SrCuInSeS2 (Cmc21)

This crystal was built from SrCuInS3 (Cmcm) by replacing 33.3% of the S by Se in an ordered pattern.

Method
r2SCAN: meta-GGA DFT (VASP), gave the structure
HSE06: hybrid DFT (VASP), at the r2SCAN geometry
PBEsol: plane-wave DFT (VASP), relaxed for itself
PET-OMat-S: machine-learned potential, relaxed for itself

Computing times, on virtual CPUs of a shared Intel Xeon server
Method | k-points | One run
r2SCAN (VASP) | 7×7×3 | not given
r2SCAN (GPAW) | 7×7×3 | 11 min on 8 CPUs
PBEsol (VASP) | 7×7×3 | not given
HSE06 (VASP) | 4×4×2 | not given
PET-OMat-S | n/a | under 1 s on 1 CPU
One run is the wall time to compute the 12-atom cell from scratch, at fixed geometry with those k-points, plus any analysis of its bands, orbitals and charges, which differs between methods.

The formation energy's elemental references include the S8 molecule.

Structure
data_SrCuInSeS2
_symmetry_space_group_name_H-M 'Cmc21'
_symmetry_Int_Tables_number 36
_cell_length_a 3.93
_cell_length_b 12.857
_cell_length_c 10.338
_cell_angle_alpha 90
_cell_angle_beta 90
_cell_angle_gamma 90
loop_
_atom_site_label
_atom_site_fract_x
_atom_site_fract_y
_atom_site_fract_z
S1 0 0.0719 0.2565
Se1 0 0.3642 0.4478
S2 0 0.3642 0.0621
Cu1 0 0.4704 0.242
Sr1 0 0.7459 0.244
In1 0 0.0075 0.4976

Properties
Property | Method and value
Band gap (eV) | r2SCAN gives 0.77, HSE06 gives 1.47, PBEsol gives 0.49
Formation energy (eV/atom) | r2SCAN gives −1.144, PBEsol gives −0.975, PET-OMat-S gives −0.937
Volume per atom (Å³) | r2SCAN gives 21.76, PBEsol gives 20.99, PET-OMat-S gives 22.14
Bulk modulus (GPa) | PET-OMat-S gives 44
Harmonic-mean electron mass (m_e) | r2SCAN gives 0.218, PBEsol gives 0.153
Harmonic-mean hole mass (m_e) | r2SCAN gives 0.81, PBEsol gives 0.54

In r2SCAN the gap is direct; the valence edge is mainly Cu d and S p.

Stability
At 0 K, PET-OMat-S finds no imaginary vibration in a supercell of 48 atoms. Its r2SCAN energy of mixing from SrCuInS3 and SrCuInSe3 in the Cmcm structure is −4 meV/atom.